Trigonal In5ScN6 from first principles

This crystal was modelled from In5GaN6 (P31m; itself made from InN by substitution) by replacing Ga by Sc.

LDA: plane-wave DFT (VASP), gave the structure
PET-OMat-S+D3(BJ): machine-learned potential, relaxed for itself
r2SCAN: meta-GGA DFT (VASP), at the LDA geometry
PBEsol: plane-wave DFT (Quantum ESPRESSO), at the LDA geometry

Computing times, on virtual CPUs of a shared server
Method | k-points | One run
LDA (VASP) | 5×5×5 | not given
PBEsol (Quantum ESPRESSO) | 5×5×5 | 4.1 min on 2 CPUs
r2SCAN (VASP) | 5×5×5 | not given
PET-OMat-S+D3(BJ) | n/a | under 1 s on 1 CPU
One run is the wall time to compute the 12-atom cell from scratch, at fixed geometry with those k-points, plus any analysis of its bands, orbitals and charges, which differs between methods.

Trigonal, P31m (No. 157), with a = 6.062 Å, c = 5.615 Å
N 3c (0, 0.6739, 0.116), 2b (1/3, 2/3, 0.619), 1a (0, 0, 0.631)
Sc 1a (0, 0, 0.001)
In 3c (0, 0.6686, 0.499), 2b (1/3, 2/3, 0.001)

Sc has 4 N at 2.08 Å; In has 4 N at 2.13 to 2.15 Å.

At 0 K, PET-OMat-S+D3(BJ) finds no imaginary vibration at the zone centre.

Band gap (eV): LDA gives 0.78, r2SCAN gives 1.11, PBEsol gives 0.72
Formation energy (eV/atom): LDA gives −0.483, PET-OMat-S+D3(BJ) gives −0.332
Volume per atom (Å³): LDA gives 14.89, PET-OMat-S+D3(BJ) gives 15.51
Bulk modulus (GPa): PET-OMat-S+D3(BJ) gives 129
Harmonic-mean electron mass (m_e): LDA gives 0.142, PBEsol gives 0.131
Harmonic-mean hole mass (m_e): PBEsol gives 0.37

In LDA the gap is direct; the valence edge is mainly N p; the conduction edge is mainly N s and In s. The tight-binding model GFN1-xTB disagrees on the bulk modulus, giving 80 GPa.